Computed properties of Fe3Al2Ga (P-3m1)

Fe3Al2Ga was modelled from Fe3Al2Si (P-3m1) by replacing Si by Ga.

We optimised the atoms and lattice with plane-wave PBEsol in VASP, keeping the symmetry. We then ran the hybrid HSE06 (our DFT code) on the result.

Computing times, on virtual CPUs of a shared AMD EPYC server
Method | k-points | One run
PBEsol (VASP) | 11×11×8 | not given
r2SCAN (our DFT code) | 11×11×8 | 39 s on 1 CPU
HSE06 (our DFT code) | 9×9×7 | 44 s on 8 CPUs
HSE12s (our DFT code) | 9×9×7 | 44 s on 8 CPUs
PBEsol+DMFT (w2dynamics) | 14×14×10 | not given
One run is the wall time to compute the 6-atom cell from scratch, at fixed geometry with those k-points, plus any analysis of its bands, orbitals and charges, which differs between methods. DMFT's k-points and times are for primitive cells, which can have fewer atoms, and one run covers its bands and all the iterations of its loop.

The anisotropy is the energy with the spins across an axis, as a mean over such directions, less that with them along it. Here that axis is the crystal's main axis of symmetry. It is the spin-orbit part alone, with no dipolar or shape energy, for a perfectly ordered crystal at 0 K, from the magnetic force theorem on a finer k-mesh than the one listed (in the first method, 19×19×13). In tests on 17 metals, PBEsol gave the measured sign for 16, but came within a factor of two for only 10. HSE06 tends to make a metal's bands too wide and its moments too large, so a GGA is often nearer to measurement. Bulk Fe3Al2Ga was computed with parallel spins. At its relaxed geometry under PBEsol, the lower of two antiparallel starts ends within 15 meV per magnetic atom, so the true order is left open.

Method | Formation energy (eV/atom) | Spin moment per atom (μB) | Volume per atom (Å³) | Magnetocrystalline anisotropy (positive for an easy axis), in meV/atom
PBEsol | −0.296 | 0.34 | 11.55 | 0.008
HSE06 | n/a | 1.07 | n/a | n/a

It has no band gap in PBEsol, and the states at the Fermi level are mainly Fe d. It has none in HSE06 or HSE12s either. Local-orbital LDA in the program CP2K has no result, as it didn't converge within the allowed steps. r2SCAN-L in the program VASP has no result, as it failed a test of convergence. Dynamical mean-field theory (PBEsol+DMFT in w2dynamics; U = 6.6 eV and J = 0.82 eV on Fe d) describes the paramagnet at 600 K. Such results depend on U and J. The paramagnet is a Fermi liquid. It has a mass enhancement of 1.7 and no large unscreened d moment.

At 0 K, PBEsol in our DFT code finds no imaginary vibration at the zone centre, though r2SCAN in our DFT code finds it unstable against strain.

The crystal is trigonal, P-3m1 (No. 164), with a = 4.030 Å, c = 4.930 Å. Its sites are Al 2d (2/3, 1/3, 0.159); Ga 1b (0, 0, 1/2); Fe 1a (0, 0, 0), 2d (1/3, 2/3, 0.340).